Monoclinic ZrTa3Si3Ge from first principles

ZrTa3Si3Ge was derived from ZrTi3Si3Ge (Pm; itself made from TiSi by substitution) by replacing Ti by Ta.

Structure relaxed by r2SCAN in the program VASP. Also run on that structure: the hybrid HSE06 (VASP). Relaxed separately: PBEsol (GPAW) and the machine-learned potential PET-OMat-S.

Computing times, on virtual CPUs of a shared AMD EPYC server
Method | k-points | One run
r2SCAN (VASP) | 8×10×6 | not given
r2SCAN (GPAW) | 8×10×6 | 8.3 min on 8 CPUs
PBEsol (GPAW) | 8×10×6 | 3.1 min on 8 CPUs
revTPSS (VASP) | 8×10×6 | not given
HSE06 (VASP) | 6×8×6 | not given
HSEsol (VASP) | 6×8×6 | not given
PET-OMat-S | n/a | under 1 s on 1 CPU
One run is the wall time to compute the 8-atom cell from scratch, at fixed geometry with those k-points, plus any analysis of its bands, orbitals and charges, which differs between methods. HSE06 (VASP) takes its exact exchange from every second k-point along each axis. HSEsol (VASP) takes its exact exchange from every second k-point along each axis.

HSE06 tends to make a metal's bands too wide and its moments too large, so a GGA is often nearer to measurement. The density of states is a broadened average over interpolated bands, and can be 20% or more from the value at the Fermi level itself.

data_ZrTa3Si3Ge
_symmetry_space_group_name_H-M 'Pm'
_symmetry_Int_Tables_number 6
_cell_length_a 5.064
_cell_length_b 3.779
_cell_length_c 7.143
_cell_angle_alpha 90
_cell_angle_beta 110.47
_cell_angle_gamma 90
loop_
_atom_site_label
_atom_site_fract_x
_atom_site_fract_y
_atom_site_fract_z
Si1 0.3488 0 0.7842
Si2 0.0342 0.5 0.2165
Si3 0.04 0.5 0.7052
Ta1 0.9225 0 0.4326
Ta2 0.4895 0.5 0.5801
Ta3 0.4795 0.5 0.06
Ge1 0.3741 0 0.2939
Zr1 0.9054 0 0.9274

Property | r2SCAN | HSE06 | PBEsol | PET-OMat-S
Formation energy (eV/atom) | −0.457 | n/a | −0.512 | −0.455
Volume per atom (Å³) | 16.01 | n/a | 15.84 | 16.28
Bulk modulus (GPa) | n/a | n/a | n/a | 167
Density of states at E_F (states/eV per atom) | 0.49 | 0.38 | 0.53 | n/a

It has no band gap in r2SCAN, and the states at the Fermi level are mainly Ta d. It has none in HSE06 or HSEsol either.

At 0 K, PET-OMat-S finds it unstable, with imaginary vibration in a supercell of 32 atoms (down to 41i cm⁻¹).